Relaxed structures: Be2Si

Biaxial strain was applied to Be2Si in the (001) plane. Positive strain is tensile. The atoms and the rest of the lattice relaxed, so that the only stress is the imposed one.

Be2Si (Fm-3m), unstable to distortion according to a learned potential, relaxed in PBEsol (Quantum ESPRESSO):
{"group": "Fm-3m", "cell": {"a": 5.257}, "sites": [["Be", "8c", 0.25, 0.25, 0.25], ["Si", "4a", 0, 0, 0]]}

Be2Si (Fm-3m), -1% biaxial strain in the (001) plane, relaxed in PBEsol (Quantum ESPRESSO):
{"group": "I4/mmm", "cell": {"a": 3.68, "c": 5.317}, "sites": [["Be", "4d", 0, 0.5, 0.25], ["Si", "2a", 0, 0, 0]]}

Be2Si (Fm-3m), -0.5% biaxial strain in the (001) plane, relaxed in PBEsol (Quantum ESPRESSO):
{"group": "I4/mmm", "cell": {"a": 3.699, "c": 5.289}, "sites": [["Be", "4d", 0, 0.5, 0.25], ["Si", "2a", 0, 0, 0]]}

Be2Si (Fm-3m), +0.5% biaxial strain in the (001) plane, relaxed in PBEsol (Quantum ESPRESSO):
{"group": "I4/mmm", "cell": {"a": 3.736, "c": 5.224}, "sites": [["Be", "4d", 0, 0.5, 0.25], ["Si", "2a", 0, 0, 0]]}

Be2Si (Fm-3m), +1% biaxial strain in the (001) plane, relaxed in PBEsol (Quantum ESPRESSO):
{"group": "I4/mmm", "cell": {"a": 3.754, "c": 5.191}, "sites": [["Be", "4d", 0, 0.5, 0.25], ["Si", "2a", 0, 0, 0]]}

Be2Si (Fm-3m), +1% biaxial strain in the (001) plane, other dimensions held, relaxed in PBEsol (Quantum ESPRESSO):
{"group": "I4/mmm", "cell": {"a": 3.754, "c": 5.257}, "sites": [["Be", "4d", 0, 0.5, 0.25], ["Si", "2a", 0, 0, 0]]}
